KAg3Cl6 (Cmmm)

The starting structure is a calculated one from the Alexandria database (agm003581034).

VASP relaxed the cell in r2SCAN, with PBE PAW potentials (Cl, K_sv, Ag), a 520 eV cutoff, Gaussian smearing of 0.1 eV. A copy was also relaxed with PBEsol (VASP) and the machine-learned potential PET-MAD-S 1.6.

Computing times, on virtual CPUs of a shared Intel Xeon server
Method | k-points | One run
r2SCAN (VASP) | 4×4×7 | not given
r2SCAN (GPAW) | 4×4×7 | 15 min on 8 CPUs
PBEsol (VASP) | 4×4×7 | not given
HLE17 (VASP) | 4×4×7 | not given
HSE06 (VASP) | 2×2×4 | not given
PET-MAD-S 1.6 | n/a | under 1 s on 1 CPU
One run is the wall time to compute the 10-atom cell from scratch, at fixed geometry with those k-points, plus any analysis of its bands, orbitals and charges, which differs between methods.

A machine-learned potential finds that this structure, once disturbed, distorts and gains at least 11 meV per atom. The density of states is a broadened average over interpolated bands, and can be 20% or more from the value at the Fermi level itself.

The crystal is orthorhombic (Cmmm). Its primitive cell in JSON:
{"lattice_angstrom": [[4.6053, -6.7918, 0.0], [4.6053, 6.7918, 0.0], [0.0, 0.0, 4.1304]], "species": ["Cl", "Cl", "Cl", "Cl", "Cl", "Cl", "K", "Ag", "Ag", "Ag"], "fractional": [[0.8224, 0.1776, 0.5], [0.1776, 0.8224, 0.5], [0.8125, 0.5639, 0.0], [0.1875, 0.4361, 0.0], [0.5639, 0.8125, 0.0], [0.4361, 0.1875, 0.0], [0.0, 0.0, 0.0], [0.5, 0.5, 0.0], [0.0, 0.5, 0.5], [0.5, 0.0, 0.5]]}

Formation energy (eV/atom): r2SCAN gives −0.898, PBEsol gives −0.749, PET-MAD-S 1.6 gives −0.917
Volume per atom (Å³): r2SCAN gives 25.84, PBEsol gives 24.95, PET-MAD-S 1.6 gives 26.26
Density of states within 0.4 eV of E_F (states/eV per atom): r2SCAN gives 0.36, PBEsol gives 0.36

It has no band gap in r2SCAN, and the states at the Fermi level are mainly Cl p and Ag d.

At 0 K, PET-MAD-S 1.6 finds it unstable, with imaginary vibration at the zone centre (down to 69i cm⁻¹).